Relaxed structures: BeZnSn2As4

Films of BeZnSn2As4 with (100) faces were cut to different thicknesses. Each has the bulk's composition, and bare surfaces. The in-plane lattice was held at the bulk's, and all atoms relaxed.

BeZnSn2As4 (I-4), relaxed in HSE06:
{"group": "I-4", "cell": {"a": 5.732, "c": 11.563}, "sites": [["As", "8g", 0.2136, 0.2349, 0.8809], ["Be", "2a", 0, 0, 0], ["Sn", "2b", 0, 0, 0.5], ["Sn", "2c", 0, 0.5, 0.25], ["Zn", "2d", 0, 0.5, 0.75]]}

The (100) surface of BeZnSn2As4 (I-4), 5.7 Å film, relaxed in HSE06:
16
Lattice="11.5629 0 0 0 5.7321 0 0 0 18.5391" pbc="T T F"
As 6.67 0.537 6.681
Sn 10.867 3.151 7.233
As 5.486 4.221 7.48
Sn 8.706 5.242 7.936
Be 6.005 2.056 8.235
Zn 3.389 5.137 8.47
As 0.906 4.763 8.872
As 10.005 1.425 9.175
As 4.223 1.441 9.364
As 6.687 3.836 9.667
Zn 9.17 3.461 10.069
Be 0.224 0.81 10.305
Sn 2.925 3.356 10.603
As 11.268 4.378 11.059
Sn 5.086 5.447 11.306
As 0.888 2.329 11.858

The (100) surface of BeZnSn2As4 (I-4), 5.7 Å film, relaxed in PBEsol:
16
Lattice="11.5179 0 0 0 5.7008 0 0 0 18.5391" pbc="T T F"
As 6.646 0.488 6.684
Sn 10.831 3.122 7.304
As 5.454 4.153 7.511
Sn 8.697 5.21 7.951
Be 6 2.014 8.209
Zn 3.37 5.029 8.499
As 0.896 4.862 8.83
As 4.178 1.417 9.278
As 9.937 1.433 9.261
As 6.655 3.689 9.709
Zn 9.129 3.523 10.04
Be 0.241 0.836 10.33
Sn 2.938 3.341 10.588
As 11.213 4.398 11.028
Sn 5.072 5.43 11.235
As 0.887 2.363 11.855

The (100) surface of BeZnSn2As4 (I-4), 5.7 Å film, relaxed in r2SCAN:
16
Lattice="11.5553 0 0 0 5.7304 0 0 0 18.5391" pbc="T T F"
As 6.636 0.513 6.687
Sn 10.891 3.174 7.214
As 5.461 4.195 7.507
Sn 8.72 5.26 7.904
Be 5.988 2.028 8.243
Zn 3.391 5.084 8.539
As 0.919 4.819 8.852
As 9.994 1.461 9.15
As 4.216 1.404 9.389
As 6.696 3.777 9.687
Zn 9.169 3.511 10
Be 0.21 0.837 10.296
Sn 2.942 3.335 10.635
As 11.238 4.401 11.032
Sn 5.113 5.422 11.325
As 0.859 2.352 11.852

The (100) surface of BeZnSn2As4 (I-4), 8.6 Å film, relaxed in HSE06:
24
Lattice="11.5629 0 0 0 5.7321 0 0 0 21.3897" pbc="T T F"
As 6.841 0.547 6.451
As 5.47 4.337 7.245
Sn 11.025 3.033 7.498
Be 5.94 2.163 7.776
Sn 8.872 5.251 7.919
Zn 3.281 5.173 8.237
As 4.187 1.53 9.056
As 1.155 4.459 9.181
As 6.904 3.986 9.256
As 10.115 1.306 9.433
Sn 5.595 0 10.695
Be 11.547 0 10.695
Sn 2.566 2.866 10.695
Zn 8.805 2.866 10.695
As 10.115 4.426 11.957
As 6.904 1.747 12.134
As 1.155 1.273 12.209
As 4.187 4.203 12.334
Zn 3.281 0.56 13.153
Sn 8.872 0.481 13.471
Be 5.94 3.569 13.614
Sn 11.025 2.699 13.891
As 5.47 1.395 14.144
As 6.841 5.185 14.939

The (100) surface of BeZnSn2As4 (I-4), 8.6 Å film, relaxed in PBEsol:
24
Lattice="11.5179 0 0 0 5.7008 0 0 0 21.3897" pbc="T T F"
As 6.825 0.556 6.557
As 5.422 4.3 7.268
Sn 10.972 2.992 7.511
Be 5.964 2.152 7.916
Sn 8.834 5.155 7.978
Zn 3.28 5.093 8.274
As 4.118 1.518 9.018
As 1.137 4.442 9.166
As 6.855 3.861 9.315
As 10.104 1.269 9.453
Be 0.021 0 10.695
Sn 5.528 0 10.695
Sn 2.544 2.85 10.695
Zn 8.859 2.85 10.695
As 10.104 4.432 11.937
As 6.855 1.84 12.075
As 1.137 1.259 12.223
As 4.118 4.183 12.372
Zn 3.28 0.608 13.116
Sn 8.834 0.545 13.412
Be 5.964 3.549 13.473
Sn 10.972 2.709 13.879
As 5.422 1.401 14.122
As 6.825 5.145 14.833

The (100) surface of BeZnSn2As4 (I-4), 8.6 Å film, relaxed in r2SCAN:
24
Lattice="11.5553 0 0 0 5.7304 0 0 0 21.3897" pbc="T T F"
As 6.823 0.577 6.463
As 5.446 4.352 7.234
Sn 11.032 3.024 7.498
Be 5.943 2.184 7.807
Sn 8.876 5.257 7.895
Zn 3.289 5.173 8.255
As 4.175 1.529 9.053
As 6.917 3.972 9.245
As 1.163 4.47 9.172
As 10.097 1.319 9.442
Sn 5.601 0 10.695
Be 11.532 0 10.695
Sn 2.56 2.865 10.695
Zn 8.782 2.865 10.695
As 10.097 4.411 11.948
As 6.917 1.758 12.145
As 1.163 1.261 12.218
As 4.175 4.201 12.336
Zn 3.289 0.558 13.135
Sn 8.876 0.473 13.495
Be 5.943 3.547 13.583
Sn 11.032 2.707 13.892
As 5.446 1.378 14.156
As 6.823 5.153 14.927

The (100) surface of BeZnSn2As4 (I-4), 11.4 Å film, relaxed in HSE06:
32
Lattice="11.5629 0 0 0 5.7321 0 0 0 24.2403" pbc="T T F"
As 6.783 0.308 6.347
Sn 11.055 3.112 7.37
As 5.578 4.175 7.476
Be 5.905 1.953 7.584
Sn 8.901 5.298 7.868
Zn 3.387 5.181 8.309
As 1.205 4.48 9.092
As 4.389 1.48 9.17
As 10.105 1.428 9.285
As 7.066 4.183 9.443
Be 11.473 0.079 10.471
Sn 2.735 2.957 10.618
Zn 8.559 2.609 10.719
Sn 5.655 0.031 10.967
As 1.286 1.198 11.847
As 9.985 4.433 11.757
As 7.067 1.668 12.393
As 4.204 4.165 12.484
Sn 11.436 2.835 13.273
Zn 2.778 0.257 13.521
Sn 8.517 5.642 13.622
Be 5.691 2.787 13.769
As 1.284 4.416 14.797
As 4.323 1.438 14.955
As 10.17 1.386 15.071
As 6.986 4.118 15.148
Zn 9.169 3.417 15.932
Sn 3.119 3.3 16.373
Be 0.124 0.913 16.656
As 11.359 4.423 16.765
Sn 5.274 5.486 16.87
As 1.002 2.558 17.893

The (100) surface of BeZnSn2As4 (I-4), 11.4 Å film, relaxed in PBEsol:
32
Lattice="11.5179 0 0 0 5.7008 0 0 0 24.2403" pbc="T T F"
As 6.766 0.339 6.4
Sn 11.005 3.092 7.397
As 5.523 4.172 7.49
Be 5.942 1.979 7.668
Sn 8.865 5.248 7.909
Zn 3.38 5.157 8.371
As 1.191 4.479 9.096
As 4.375 1.489 9.176
As 10.07 1.421 9.321
As 7.027 4.099 9.469
Be 11.421 0.065 10.485
Sn 2.725 2.958 10.634
Zn 8.53 2.567 10.739
Sn 5.629 0.026 10.986
As 9.929 4.402 11.703
As 1.285 1.167 11.84
As 7.044 1.683 12.4
As 4.17 4.149 12.537
Sn 11.387 2.824 13.255
Zn 2.771 0.284 13.501
Sn 8.484 5.593 13.606
Be 5.662 2.786 13.756
As 1.268 4.452 14.771
As 4.311 1.429 14.92
As 10.134 1.361 15.064
As 6.95 4.072 15.144
Zn 9.139 3.395 15.869
Sn 3.106 3.304 16.331
Be 0.183 0.871 16.572
As 11.282 4.379 16.75
Sn 5.246 5.459 16.843
As 1.007 2.511 17.841

The (100) surface of BeZnSn2As4 (I-4), 11.4 Å film, relaxed in r2SCAN:
32
Lattice="11.5553 0 0 0 5.7304 0 0 0 24.2403" pbc="T T F"
As 6.764 0.31 6.34
Sn 11.056 3.099 7.374
As 5.56 4.171 7.474
Be 5.888 1.95 7.572
Sn 8.896 5.3 7.854
Zn 3.394 5.168 8.326
As 1.212 4.486 9.082
As 4.376 1.472 9.159
As 10.086 1.434 9.297
As 7.071 4.167 9.442
Be 11.466 0.082 10.469
Sn 2.735 2.956 10.618
Zn 8.558 2.619 10.727
Sn 5.66 0.033 10.961
As 9.981 4.423 11.752
As 1.294 1.188 11.853
As 7.072 1.677 12.388
As 4.203 4.173 12.488
Sn 11.438 2.832 13.279
Zn 2.78 0.247 13.513
Sn 8.513 5.639 13.623
Be 5.689 2.783 13.771
As 1.294 4.429 14.798
As 4.308 1.431 14.943
As 10.153 1.393 15.081
As 6.989 4.11 15.158
Zn 9.172 3.428 15.914
Sn 3.118 3.296 16.386
Be 0.11 0.915 16.668
As 11.338 4.425 16.766
Sn 5.279 5.497 16.866
As 0.987 2.555 17.901

The (100) surface of BeZnSn2As4 (I-4), 14.3 Å film, relaxed in HSE06:
40
Lattice="11.5629 0 0 0 5.7321 0 0 0 27.0909" pbc="T T F"
As 6.824 0.318 6.322
Sn 11.109 3.109 7.394
As 5.614 4.177 7.434
Be 5.919 1.958 7.541
Sn 8.958 5.312 7.839
Zn 3.412 5.138 8.3
As 4.368 1.481 9.108
As 1.225 4.483 9.132
As 10.149 1.416 9.308
As 7.125 4.17 9.383
Be 11.514 0.091 10.551
Sn 2.687 2.884 10.618
Zn 8.619 2.639 10.723
Sn 5.707 0.042 10.847
As 10.094 4.396 11.806
As 1.249 1.219 12.017
As 7.07 1.663 12.322
As 4.228 4.187 12.311
Zn 2.75 0 13.545
Sn 8.648 0 13.545
Be 5.609 2.866 13.545
Sn 11.417 2.866 13.545
As 4.228 1.545 14.78
As 7.07 4.069 14.769
As 1.249 4.513 15.074
As 10.094 1.336 15.284
Sn 5.707 5.691 16.244
Zn 8.619 3.093 16.368
Sn 2.687 2.848 16.473
Be 11.514 5.641 16.54
As 7.125 1.562 17.708
As 10.149 4.316 17.783
As 1.225 1.249 17.959
As 4.368 4.252 17.983
Zn 3.412 0.594 18.791
Sn 8.958 0.42 19.252
Be 5.919 3.774 19.55
As 5.614 1.555 19.657
Sn 11.109 2.623 19.696
As 6.824 5.415 20.769

The (100) surface of BeZnSn2As4 (I-4), 14.3 Å film, relaxed in PBEsol:
40
Lattice="11.5179 0 0 0 5.7008 0 0 0 27.0909" pbc="T T F"
As 6.817 0.368 6.391
Sn 11.061 3.086 7.431
As 5.558 4.188 7.443
Be 5.966 2.003 7.647
Sn 8.929 5.261 7.887
Zn 3.404 5.115 8.367
As 4.348 1.494 9.111
As 1.214 4.479 9.149
As 10.115 1.411 9.358
As 7.086 4.077 9.403
Be 11.472 0.083 10.571
Sn 2.67 2.874 10.643
Zn 8.597 2.611 10.759
Sn 5.689 0.036 10.854
As 10.043 4.374 11.774
As 1.238 1.185 12.037
As 7.041 1.682 12.332
As 4.198 4.177 12.346
Zn 2.73 0 13.545
Sn 8.613 0 13.545
Be 5.568 2.85 13.545
Sn 11.353 2.85 13.545
As 4.198 1.524 14.745
As 7.041 4.019 14.759
As 1.238 4.516 15.054
As 10.043 1.326 15.317
Sn 5.689 5.665 16.237
Zn 8.597 3.09 16.332
Sn 2.67 2.827 16.448
Be 11.472 5.617 16.52
As 7.086 1.624 17.688
As 10.115 4.29 17.733
As 1.214 1.222 17.942
As 4.348 4.207 17.979
Zn 3.404 0.586 18.724
Sn 8.929 0.439 19.203
Be 5.966 3.698 19.444
As 5.558 1.513 19.648
Sn 11.061 2.615 19.66
As 6.817 5.333 20.7

The (100) surface of BeZnSn2As4 (I-4), 14.3 Å film, relaxed in r2SCAN:
40
Lattice="11.5553 0 0 0 5.7304 0 0 0 27.0909" pbc="T T F"
As 6.805 0.323 6.318
Sn 11.112 3.098 7.397
As 5.596 4.173 7.434
Be 5.903 1.957 7.535
Sn 8.954 5.314 7.826
Zn 3.42 5.128 8.32
As 4.356 1.474 9.101
As 1.235 4.488 9.124
As 10.134 1.423 9.318
As 7.129 4.157 9.383
Be 11.507 0.092 10.548
Sn 2.686 2.883 10.621
Zn 8.614 2.646 10.724
Sn 5.711 0.042 10.846
As 10.082 4.388 11.795
As 1.253 1.208 12.025
As 7.076 1.673 12.314
As 4.221 4.196 12.322
Zn 2.748 0 13.545
Sn 8.645 0 13.545
Be 5.607 2.865 13.545
Sn 11.408 2.865 13.545
As 4.221 1.534 14.768
As 7.076 4.057 14.776
As 1.253 4.523 15.066
As 10.082 1.342 15.296
Sn 5.711 5.688 16.245
Zn 8.614 3.085 16.367
Sn 2.686 2.848 16.47
Be 11.507 5.638 16.543
As 7.129 1.573 17.708
As 10.134 4.307 17.773
As 1.235 1.242 17.967
As 4.356 4.257 17.99
Zn 3.42 0.603 18.771
Sn 8.954 0.417 19.265
Be 5.903 3.773 19.555
As 5.596 1.557 19.657
Sn 11.112 2.633 19.694
As 6.805 5.408 20.773
